Orthorhombic Pr2Mn3Sn5 from first principles

The starting structure is that of Y2Ir3Ge5 (Ibam), with Y replaced by Pr, Ir replaced by Mn, and Ge replaced by Sn.

VASP relaxed the atoms and the lattice in PBE, with PBE PAW potentials (Mn_pv, Sn_d, Pr_3), a 520 eV cutoff, Gaussian smearing of 0.1 eV and 5×5×5 k-points along the computed cell's own vectors. The spins are collinear and spin–orbit coupling is left out, so no moment has an orbital part. An atom's moment is the part within a sphere round it, so the atoms' moments needn't add up to the cell's. In a test, such moments on V to Ni lay typically 0.2 to 0.4 μB from measured ordered moments. In a test, a search of spin orders like the one below ended with antiparallel spins for three in four known antiferromagnets, and with parallel ones for seven in eight ferromagnets.

Computing times, on virtual CPUs of a shared Intel Xeon server
Method | k-points | Work | Runs | Total CPU time
PBE (VASP) | 5×5×5 | 1 cell of 20 atoms, relaxed | 9 | 23 h
A total includes any relaxation, mostly from another method's geometry, and further runs for band edges, spin states, other properties or references, whose cells and meshes can differ.

The 4f electrons of Pr are frozen in the core, as in Pr³⁺, so no computed moment includes theirs. By Hund's rules the free ion has 3.2 μB, from spin and orbit together, and a crystal's field can lower that. The PBE formation energy is against the pure elements, each relaxed by the same method, and has no fitted corrections. In a test on known compounds, such values lay typically 0.05 eV per atom from measured enthalpies, and over 0.18 in one case of ten. It doesn't show whether the crystal is stable against other compounds.

Net spin moment of the 20-atom cell, without the 4f electrons of Pr: PBE gives 3.68 μB
Formation energy: PBE gives −0.246 eV/atom
Volume: PBE gives 23.01 Å³ per atom

In PBE the state given has antiparallel spins that don't cancel, and no gap or one of under 0.1 eV. Its spins started with sizes of 4 μB on Mn. The crystal was first relaxed from a start with parallel spins, and two other patterns of signs were then tried at that geometry. The lower lay 4 meV per atom of Mn below the first state, so it was relaxed in its turn and is the one given. The first had parallel spins, with a net moment of 16.87 μB for this cell. So small a difference leaves the true order open. The relaxation kept the symmetry of the atoms and their starting spins. Any distortions of under 0.02 Å were then averaged out.

The crystal is orthorhombic (Ibam). Its 20-atom cell in fractional coordinates:
a, b, c = 9.181, 9.181, 9.181 Å; α, β, γ = 108.79°, 85.37°, 139.34°
Mn 0.3543 0.4203 0.7746
Mn 0.6457 0.5797 0.2254
Mn 0.1457 0.9203 0.066
Mn 0.8543 0.0797 0.934
Mn 0.75 0.25 0.5
Mn 0.25 0.75 0.5
Sn 0.4162 0.1904 0.6065
Sn 0.5838 0.8096 0.3935
Sn 0.0838 0.6904 0.7742
Sn 0.9162 0.3096 0.2258
Sn 0.4602 0.75 0.7102
Sn 0.0398 0.75 0.2898
Sn 0.5398 0.25 0.2898
Sn 0.9602 0.25 0.7102
Sn 0.75 0.75 0
Sn 0.25 0.25 0
Pr 0.1485 0.2317 0.3802
Pr 0.8515 0.7683 0.6198
Pr 0.3515 0.7317 0.0832
Pr 0.6485 0.2683 0.9168

Spin moments in μB, without the 4f electrons of Pr, in the same order of atoms:
PBE: 2.78 2.78 2.78 2.78 −3.29 −3.29 −0.01 −0.01 −0.01 −0.01 −0.03 −0.03 −0.03 −0.03 −0.11 −0.11 −0.06 −0.06 −0.06 −0.06